Relaxed structures: ZrTi3N4

Films of ZrTi3N4 with (010) faces were cut to different thicknesses. Each has the bulk's composition, and bare surfaces. Indices refer to the conventional cell of the ordered crystal (C2/m). On the cubic axes of the simpler crystal in which Ti and Zr aren't told apart, (010) is of the type {110}. The in-plane lattice was held at the bulk's, and all atoms relaxed.

The (010) surface of ZrTi3N4 (C2/m), 4.6 Å film, relaxed in PBE (Quantum ESPRESSO):
24
Lattice="5.34 0 0 -1.7584 10.0166 0 0 0 16.0723" pbc="T T F"
N 4.352 1.277 6.536
N 2.596 3.723 6.547
Zr -0.879 5.008 6.532
N 0.986 6.293 6.547
N -0.771 8.739 6.536
Ti 2.67 0 6.698
Ti 0.967 2.573 6.702
Ti 2.615 7.443 6.702
Zr 0 0 8.036
N 1.821 1.295 8.036
Ti 3.587 2.462 8.036
N 0.01 3.755 8.036
Ti 1.791 5.008 8.036
N 3.572 6.261 8.036
Ti -0.005 7.555 8.036
N 1.76 8.721 8.036
Ti 2.67 0 9.374
Ti 0.967 2.573 9.37
Ti 2.615 7.443 9.37
N 4.352 1.277 9.536
N 2.596 3.723 9.525
Zr -0.879 5.008 9.54
N 0.986 6.293 9.525
N -0.771 8.739 9.536

The (010) surface of ZrTi3N4 (C2/m), 6.1 Å film, relaxed in PBE (Quantum ESPRESSO):
32
Lattice="5.34 0 0 -1.7584 10.0166 0 0 0 17.6085" pbc="T T F"
N 4.381 1.29 6.546
Zr -0.879 5.008 6.492
N -0.799 8.727 6.546
N 2.599 3.726 6.569
N 0.983 6.291 6.569
Ti 2.67 0 6.731
Ti 0.906 2.538 6.732
Ti 2.675 7.479 6.732
Ti 3.539 2.494 7.926
Ti 0.043 7.522 7.926
Zr 0 0 7.994
N 1.823 1.279 7.997
N 0.027 3.723 7.982
Ti 1.791 5.008 7.953
N 3.554 6.294 7.982
N 1.758 8.738 7.997
N 4.434 1.285 9.626
N 2.638 3.73 9.612
Zr -0.879 5.008 9.614
N 0.944 6.287 9.612
N -0.852 8.731 9.626
Ti 2.67 0 9.655
Ti 0.922 2.514 9.683
Ti 2.66 7.503 9.683
Ti 3.554 2.471 10.876
Ti 1.791 5.008 10.877
Ti 0.027 7.546 10.876
N 1.862 1.283 11.04
N 1.719 8.734 11.04
Zr 0 0 11.117
N 0.08 3.719 11.063
N 3.502 6.298 11.063

The (010) surface of ZrTi3N4 (C2/m), 7.7 Å film, relaxed in PBE (Quantum ESPRESSO):
40
Lattice="5.34 0 0 -1.7584 10.0166 0 0 0 19.1446" pbc="T T F"
N 4.371 1.292 6.544
Zr -0.879 5.008 6.503
N -0.79 8.724 6.544
N 2.598 3.728 6.565
N 0.983 6.288 6.565
Ti 2.67 0 6.737
Ti 0.918 2.548 6.734
Ti 2.663 7.469 6.734
Zr 0 0 7.945
Ti 3.551 2.489 7.912
Ti 1.791 5.008 7.928
Ti 0.031 7.527 7.912
N 1.823 1.284 8.018
N 0.028 3.725 8.007
N 3.553 6.291 8.007
N 1.759 8.732 8.018
Ti 2.67 0 9.572
N 4.413 1.307 9.572
Ti 0.929 2.537 9.572
N 2.625 3.731 9.572
Zr -0.879 5.008 9.572
N 0.956 6.286 9.572
Ti 2.653 7.48 9.572
N -0.832 8.71 9.572
N 1.823 1.284 11.127
N 0.028 3.725 11.138
N 3.553 6.291 11.138
N 1.759 8.732 11.127
Zr 0 0 11.199
Ti 3.551 2.489 11.232
Ti 1.791 5.008 11.217
Ti 0.031 7.527 11.232
Ti 2.67 0 12.408
Ti 0.918 2.548 12.411
Ti 2.663 7.469 12.411
N 4.371 1.292 12.6
N 2.598 3.728 12.579
Zr -0.879 5.008 12.641
N 0.983 6.288 12.579
N -0.79 8.724 12.6
